Relaxed structures: SrNbO3

In SrNbO3, every O atom was replaced by S or Se. Each began in the structure of SrNbO3, and the atoms and the lattice relaxed within its symmetry.

SrNbO3 (Pm-3m), unstable to distortion according to a learned potential, relaxed in r2SCAN (our DFT code):
{"group": "Pm-3m", "cell": {"a": 4.038}, "sites": [["Nb", "1b", 0.5, 0.5, 0.5], ["O", "3c", 0, 0.5, 0.5], ["Sr", "1a", 0, 0, 0]]}

SrNbO3 (Pm-3m), unstable to distortion according to a learned potential, relaxed in BLYP (VASP):
{"group": "Pm-3m", "cell": {"a": 4.104}, "sites": [["Nb", "1b", 0.5, 0.5, 0.5], ["O", "3c", 0, 0.5, 0.5], ["Sr", "1a", 0, 0, 0]]}

SrNbO3 (Pm-3m), unstable to distortion according to a learned potential, relaxed in TM (VASP):
{"group": "Pm-3m", "cell": {"a": 4.043}, "sites": [["Nb", "1b", 0.5, 0.5, 0.5], ["O", "3c", 0, 0.5, 0.5], ["Sr", "1a", 0, 0, 0]]}

SrNbO3 (Pm-3m), unstable to distortion according to a learned potential, relaxed in rSCAN (VASP):
{"group": "Pm-3m", "cell": {"a": 4.033}, "sites": [["Nb", "1b", 0.5, 0.5, 0.5], ["O", "3c", 0, 0.5, 0.5], ["Sr", "1a", 0, 0, 0]]}

SrNbO3 (Pm-3m), unstable to distortion according to a learned potential, relaxed in HSE06 (our DFT code):
{"group": "Pm-3m", "cell": {"a": 4.02}, "sites": [["Nb", "1b", 0.5, 0.5, 0.5], ["O", "3c", 0, 0.5, 0.5], ["Sr", "1a", 0, 0, 0]]}

SrNbS3 (Pm-3m), unstable to distortion according to a learned potential, relaxed in r2SCAN (our DFT code):
{"group": "Pm-3m", "cell": {"a": 4.838}, "sites": [["Nb", "1b", 0.5, 0.5, 0.5], ["S", "3c", 0, 0.5, 0.5], ["Sr", "1a", 0, 0, 0]]}

SrNbS3 (Pm-3m), unstable to distortion according to a learned potential, relaxed in PBEsol (Quantum ESPRESSO):
{"group": "Pm-3m", "cell": {"a": 4.791}, "sites": [["Nb", "1b", 0.5, 0.5, 0.5], ["S", "3c", 0, 0.5, 0.5], ["Sr", "1a", 0, 0, 0]]}

SrNbS3 (Pm-3m), unstable to distortion according to a learned potential, relaxed in BLYP (VASP):
{"group": "Pm-3m", "cell": {"a": 4.928}, "sites": [["Nb", "1b", 0.5, 0.5, 0.5], ["S", "3c", 0, 0.5, 0.5], ["Sr", "1a", 0, 0, 0]]}

SrNbS3 (Pm-3m), unstable to distortion according to a learned potential, relaxed in TM (VASP):
{"group": "Pm-3m", "cell": {"a": 4.816}, "sites": [["Nb", "1b", 0.5, 0.5, 0.5], ["S", "3c", 0, 0.5, 0.5], ["Sr", "1a", 0, 0, 0]]}

SrNbS3 (Pm-3m), unstable to distortion according to a learned potential, relaxed in rSCAN (VASP):
{"group": "Pm-3m", "cell": {"a": 4.829}, "sites": [["Nb", "1b", 0.5, 0.5, 0.5], ["S", "3c", 0, 0.5, 0.5], ["Sr", "1a", 0, 0, 0]]}

SrNbS3 (Pm-3m), unstable to distortion according to a learned potential, relaxed in HSE06 (our DFT code):
{"group": "Pm-3m", "cell": {"a": 4.813}, "sites": [["Nb", "1b", 0.5, 0.5, 0.5], ["S", "3c", 0, 0.5, 0.5], ["Sr", "1a", 0, 0, 0]]}

SrNbSe3 (Pm-3m), unstable to distortion according to a learned potential, relaxed in PBEsol (Quantum ESPRESSO):
{"group": "Pm-3m", "cell": {"a": 5.03}, "sites": [["Nb", "1b", 0.5, 0.5, 0.5], ["Se", "3c", 0, 0.5, 0.5], ["Sr", "1a", 0, 0, 0]]}

SrNbSe3 (Pm-3m), unstable to distortion according to a learned potential, relaxed in BLYP (VASP):
{"group": "Pm-3m", "cell": {"a": 5.193}, "sites": [["Nb", "1b", 0.5, 0.5, 0.5], ["Se", "3c", 0, 0.5, 0.5], ["Sr", "1a", 0, 0, 0]]}

SrNbSe3 (Pm-3m), unstable to distortion according to a learned potential, relaxed in TM (VASP):
{"group": "Pm-3m", "cell": {"a": 5.056}, "sites": [["Nb", "1b", 0.5, 0.5, 0.5], ["Se", "3c", 0, 0.5, 0.5], ["Sr", "1a", 0, 0, 0]]}

SrNbSe3 (Pm-3m), unstable to distortion according to a learned potential, relaxed in rSCAN (VASP):
{"group": "Pm-3m", "cell": {"a": 5.078}, "sites": [["Nb", "1b", 0.5, 0.5, 0.5], ["Se", "3c", 0, 0.5, 0.5], ["Sr", "1a", 0, 0, 0]]}

SrNbSe3 (Pm-3m), unstable to distortion according to a learned potential, relaxed in HSE06 (our DFT code):
{"group": "Pm-3m", "cell": {"a": 5.057}, "sites": [["Nb", "1b", 0.5, 0.5, 0.5], ["Se", "3c", 0, 0.5, 0.5], ["Sr", "1a", 0, 0, 0]]}
